Relaxed structures: Cu6GaSn

One point defect at a time was put into Cu6GaSn: Ga-on-Cu antisite (site 1 of 2); Cu vacancy (site 2 of 2); H interstitial. The perfect cell has 24 atoms. Its lattice was held, and the atoms relaxed.

A neutral Ga-on-Cu antisite (site 1 of 2) in Cu6GaSn (P-6m2), 24-atom cell, relaxed in r2SCAN:
24
Lattice="5.352 0 -4.2316 -2.676 -4.6349 -4.2316 -2.676 4.6349 -4.2316" pbc="T T T"
Cu 1.328 0.827 -10.591
Cu 1.33 -2.342 -8.46
Cu -2.67 -0.008 -8.462
Sn 0.025 -0.027 -8.477
Cu -1.331 2.312 -8.468
Cu 1.345 2.301 -8.458
Cu 3.94 0.789 -6.357
Cu 2.698 2.968 -6.36
Ga 0.066 3.149 -6.355
Cu -1.221 -3.82 -6.335
Cu 1.287 -3.807 -6.338
Ga -2.694 -1.632 -6.34
Cu 0.01 -1.637 -6.347
Ga 2.668 -1.54 -6.347
Cu 1.422 0.81 -6.348
Ga -1.58 0.912 -6.347
Cu -1.32 -2.315 -4.237
Cu -2.668 -0.004 -4.227
Sn 0.036 -0.008 -4.218
Cu 2.693 0.019 -4.235
Cu -1.328 2.317 -4.233
Cu 1.36 2.305 -4.232
Sn -2.67 4.631 -4.232
Cu -0.052 -1.563 -2.104

A neutral Ga-on-Cu antisite (site 1 of 2) in Cu6GaSn (P-6m2), 24-atom cell, relaxed in PBEsol:
24
Lattice="5.3289 0 -4.2132 -2.6644 -4.6149 -4.2132 -2.6644 4.6149 -4.2132" pbc="T T T"
Cu 1.321 0.822 -10.545
Cu 1.324 -2.333 -8.422
Cu -2.66 -0.007 -8.424
Sn 0.025 -0.029 -8.442
Cu -1.323 2.302 -8.43
Cu 1.341 2.288 -8.421
Cu -1.217 -3.804 -6.307
Cu 1.282 -3.79 -6.309
Ga -2.683 -1.627 -6.312
Cu 0.009 -1.627 -6.319
Ga 2.656 -1.534 -6.32
Cu 1.413 0.805 -6.32
Cu 3.923 0.785 -6.33
Ga -1.572 0.908 -6.32
Cu 2.686 2.956 -6.332
Ga 0.067 3.137 -6.327
Cu -1.311 -2.305 -4.218
Cu -2.655 -0.005 -4.209
Sn 0.038 -0.008 -4.198
Cu 2.682 0.02 -4.217
Cu -1.324 2.307 -4.216
Cu 1.353 2.295 -4.213
Sn -2.659 4.612 -4.213
Cu -0.051 -1.555 -2.094

A neutral Cu vacancy (site 2 of 2) in Cu6GaSn (P-6m2), 24-atom cell, relaxed in r2SCAN:
23
Lattice="5.352 0 -4.2316 -2.676 -4.6349 -4.2316 -2.676 4.6349 -4.2316" pbc="T T T"
Cu 2.67 0 -8.463
Sn -0.08 0.117 -8.476
Cu 1.304 -2.261 -8.449
Cu -2.69 0.014 -8.436
Cu 1.398 2.322 -8.44
Cu -1.242 -3.853 -6.36
Cu 1.25 -3.791 -6.357
Cu -0.019 -1.625 -6.375
Cu 3.948 0.822 -6.364
Ga -0.013 3.079 -6.374
Ga -2.69 -1.553 -6.347
Ga 2.659 -1.551 -6.321
Cu -1.417 0.796 -6.32
Cu 1.393 0.804 -6.347
Cu -3.958 0.851 -6.335
Cu -2.658 2.978 -6.338
Cu 2.686 3.008 -6.331
Cu -1.333 -2.336 -4.259
Cu 2.71 0.05 -4.255
Sn -2.663 -4.627 -4.232
Sn 0.062 -0.128 -4.219
Cu -1.306 2.26 -4.246
Cu 1.335 2.312 -4.232

A neutral Cu vacancy (site 2 of 2) in Cu6GaSn (P-6m2), 24-atom cell, relaxed in PBEsol:
23
Lattice="5.3289 0 -4.2132 -2.6644 -4.6149 -4.2132 -2.6644 4.6149 -4.2132" pbc="T T T"
Cu 1.299 -2.253 -8.413
Cu -2.678 0.018 -8.403
Cu 2.66 -0.004 -8.422
Sn -0.08 0.121 -8.436
Cu 1.397 2.311 -8.404
Ga -0.02 3.063 -6.357
Cu -1.242 -3.833 -6.333
Cu 1.244 -3.776 -6.328
Cu -0.019 -1.617 -6.349
Ga -2.677 -1.545 -6.32
Ga 2.643 -1.549 -6.283
Cu -3.94 0.841 -6.306
Cu -1.41 0.792 -6.29
Cu 1.391 0.803 -6.32
Cu 3.935 0.817 -6.338
Cu -2.648 2.965 -6.311
Cu 2.675 2.999 -6.301
Sn -2.652 -4.608 -4.213
Cu -1.324 -2.328 -4.236
Sn 0.065 -0.129 -4.203
Cu 2.7 0.055 -4.236
Cu -1.302 2.252 -4.227
Cu 1.326 2.306 -4.217

A neutral H interstitial in Cu6GaSn (P-6m2), 24-atom cell, relaxed in r2SCAN:
{"group": "R3", "cell": {"a": 9.27, "c": 12.695}, "sites": [["Cu", "9b", 0.0004, 0.1703, 0.0181], ["Cu", "9b", 0.0007, 0.1655, 0.6837], ["Cu", "9b", 0.0024, 0.8444, 0.5167], ["Cu", "9b", 0.1583, 0.1561, 0.1826], ["Cu", "9b", 0.1606, 0.1603, 0.8491], ["Cu", "9b", 0.1648, 0.001, 0.3498], ["Ga", "9b", 0.0045, 0.3342, 0.1834], ["H", "3a", 0, 0, 0.9334], ["Sn", "9b", 0.0004, 0.6645, 0.0165]]}

A neutral H interstitial in Cu6GaSn (P-6m2), 24-atom cell, relaxed in PBEsol:
{"group": "R3", "cell": {"a": 9.23, "c": 12.64}, "sites": [["Cu", "9b", 0.0003, 0.1702, 0.018], ["Cu", "9b", 0.0007, 0.1653, 0.6837], ["Cu", "9b", 0.002, 0.8441, 0.5167], ["Cu", "9b", 0.1583, 0.1564, 0.1826], ["Cu", "9b", 0.1607, 0.1604, 0.8491], ["Cu", "9b", 0.1647, 0.0009, 0.3497], ["Ga", "9b", 0.004, 0.3343, 0.1835], ["H", "3a", 0, 0, 0.9345], ["Sn", "9b", 0.0005, 0.6647, 0.0164]]}
